Relaxed structures: Cs2Mo3As3

In Cs2Mo3As3, one As atom in 12 (site 2 of 2) was replaced by Al or Pb. All runs used one cell of 32 atoms, in which the atoms and the lattice relaxed.

Cs2Mo3As3 (P-6m2), relaxed in r2SCAN:
{"group": "P-6m2", "cell": {"a": 10.859, "c": 4.456}, "sites": [["As", "3j", 0.0123, 0.5061, 0], ["As", "3k", 0.1707, 0.3414, 0.5], ["Cs", "1a", 0, 0, 0], ["Cs", "3k", 0.4091, 0.2046, 0.5], ["Mo", "3j", 0.2457, 0.4914, 0], ["Mo", "3k", 0.168, 0.584, 0.5]]}

Cs2Mo3As3 (P-6m2), relaxed in PBEsol:
{"group": "P-6m2", "cell": {"a": 10.675, "c": 4.433}, "sites": [["As", "3j", 0.0089, 0.5044, 0], ["As", "3k", 0.1693, 0.3386, 0.5], ["Cs", "1a", 0, 0, 0], ["Cs", "3k", 0.4092, 0.2046, 0.5], ["Mo", "3j", 0.2447, 0.4895, 0], ["Mo", "3k", 0.1652, 0.5826, 0.5]]}

Al substituting for As (site 2 of 2) in Cs2Mo3As3 (P-6m2), 1 in 12, relaxed in r2SCAN:
{"group": "Amm2", "cell": {"a": 8.902, "b": 10.865, "c": 18.978}, "sites": [["Al", "2a", 0, 0, 0.1718], ["As", "2b", 0.5, 0, 0.1731], ["As", "4c", 0.2536, 0, 0.4925], ["As", "4d", 0, 0.2447, 0.4197], ["As", "4e", 0.5, 0.246, 0.4122], ["As", "8f", 0.245, 0.2394, 0.2523], ["Cs", "2a", 0, 0, 0.7993], ["Cs", "2b", 0.5, 0, 0.7909], ["Cs", "4c", 0.2549, 0, 0.9937], ["Cs", "4d", 0, 0.1847, 0.6017], ["Cs", "4e", 0.5, 0.1981, 0.5997], ["Mo", "2a", 0, 0, 0.418], ["Mo", "2b", 0.5, 0, 0.4124], ["Mo", "4c", 0.2507, 0, 0.2492], ["Mo", "4d", 0, 0.1261, 0.2982], ["Mo", "4e", 0.5, 0.1279, 0.2904], ["Mo", "8f", 0.2517, 0.1325, 0.3776]]}

Al substituting for As (site 2 of 2) in Cs2Mo3As3 (P-6m2), 1 in 12, relaxed in PBEsol:
{"group": "Amm2", "cell": {"a": 8.853, "b": 10.682, "c": 18.661}, "sites": [["Al", "2a", 0, 0, 0.1686], ["As", "2b", 0.5, 0, 0.1711], ["As", "4c", 0.2537, 0, 0.4942], ["As", "4d", 0, 0.2466, 0.4204], ["As", "4e", 0.5, 0.2475, 0.4132], ["As", "8f", 0.2457, 0.242, 0.2517], ["Cs", "2a", 0, 0, 0.7991], ["Cs", "2b", 0.5, 0, 0.7917], ["Cs", "4c", 0.2555, 0, 0.9937], ["Cs", "4d", 0, 0.1845, 0.6019], ["Cs", "4e", 0.5, 0.1972, 0.6002], ["Mo", "2a", 0, 0, 0.4191], ["Mo", "2b", 0.5, 0, 0.4138], ["Mo", "4c", 0.2505, 0, 0.248], ["Mo", "4d", 0, 0.1265, 0.297], ["Mo", "4e", 0.5, 0.1291, 0.2898], ["Mo", "8f", 0.251, 0.1342, 0.3782]]}

Pb substituting for As (site 2 of 2) in Cs2Mo3As3 (P-6m2), 1 in 12, relaxed in r2SCAN:
{"group": "Amm2", "cell": {"a": 8.919, "b": 10.906, "c": 19.058}, "sites": [["As", "2a", 0, 0, 0.1743], ["As", "4c", 0.2453, 0, 0.4955], ["As", "4d", 0, 0.2433, 0.4124], ["As", "4e", 0.5, 0.2419, 0.4177], ["As", "8f", 0.254, 0.2381, 0.2549], ["Cs", "2a", 0, 0, 0.7905], ["Cs", "2b", 0.5, 0, 0.7984], ["Cs", "4c", 0.2433, 0, 0.9897], ["Cs", "4d", 0, 0.1996, 0.5994], ["Cs", "4e", 0.5, 0.1808, 0.6003], ["Mo", "2a", 0, 0, 0.4124], ["Mo", "2b", 0.5, 0, 0.4172], ["Mo", "4c", 0.2453, 0, 0.2533], ["Mo", "4d", 0, 0.1299, 0.2899], ["Mo", "4e", 0.5, 0.1228, 0.2961], ["Mo", "8f", 0.2491, 0.13, 0.3807], ["Pb", "2b", 0.5, 0, 0.156]]}

Pb substituting for As (site 2 of 2) in Cs2Mo3As3 (P-6m2), 1 in 12, relaxed in PBEsol:
{"group": "Amm2", "cell": {"a": 8.871, "b": 10.727, "c": 18.734}, "sites": [["As", "2a", 0, 0, 0.1727], ["As", "4c", 0.246, 0, 0.4965], ["As", "4d", 0, 0.2453, 0.4136], ["As", "4e", 0.5, 0.2442, 0.4185], ["As", "8f", 0.2537, 0.2409, 0.254], ["Cs", "2a", 0, 0, 0.7912], ["Cs", "2b", 0.5, 0, 0.7984], ["Cs", "4c", 0.2428, 0, 0.9904], ["Cs", "4d", 0, 0.1984, 0.6], ["Cs", "4e", 0.5, 0.18, 0.6005], ["Mo", "2a", 0, 0, 0.4139], ["Mo", "2b", 0.5, 0, 0.418], ["Mo", "4c", 0.2459, 0, 0.252], ["Mo", "4d", 0, 0.1308, 0.2899], ["Mo", "4e", 0.5, 0.1249, 0.2952], ["Mo", "8f", 0.2494, 0.1322, 0.3807], ["Pb", "2b", 0.5, 0, 0.1541]]}
